Relaxed structures: VIr3

In VIr3, one V atom in 8 was replaced by Mn, Mo or Ta. All runs used one cell of 32 atoms, in which the atoms and the lattice relaxed.

Mn substituting for V in VIr3 (Pm-3m), 1 in 8, spin-polarized, relaxed in PBEsol:
{"group": "Pm-3m", "cell": {"a": 7.586}, "sites": [["Ir", "12i", 0, 0.2509, 0.2509], ["Ir", "12j", 0.2502, 0.2502, 0.5], ["Mn", "1a", 0, 0, 0], ["V", "1b", 0.5, 0.5, 0.5], ["V", "3c", 0, 0.5, 0.5], ["V", "3d", 0, 0, 0.5]]}

Mo substituting for V in VIr3 (Pm-3m), 1 in 8, relaxed in PBEsol:
{"group": "Pm-3m", "cell": {"a": 7.603}, "sites": [["Ir", "12i", 0, 0.2509, 0.2509], ["Ir", "12j", 0.2502, 0.2502, 0.5], ["Mo", "1a", 0, 0, 0], ["V", "1b", 0.5, 0.5, 0.5], ["V", "3c", 0, 0.5, 0.5], ["V", "3d", 0, 0, 0.5]]}

Ta substituting for V in VIr3 (Pm-3m), 1 in 8, relaxed in PBEsol:
{"group": "Pm-3m", "cell": {"a": 7.613}, "sites": [["Ir", "12i", 0, 0.2529, 0.2529], ["Ir", "12j", 0.2504, 0.2504, 0.5], ["Ta", "1a", 0, 0, 0], ["V", "1b", 0.5, 0.5, 0.5], ["V", "3c", 0, 0.5, 0.5], ["V", "3d", 0, 0, 0.5]]}
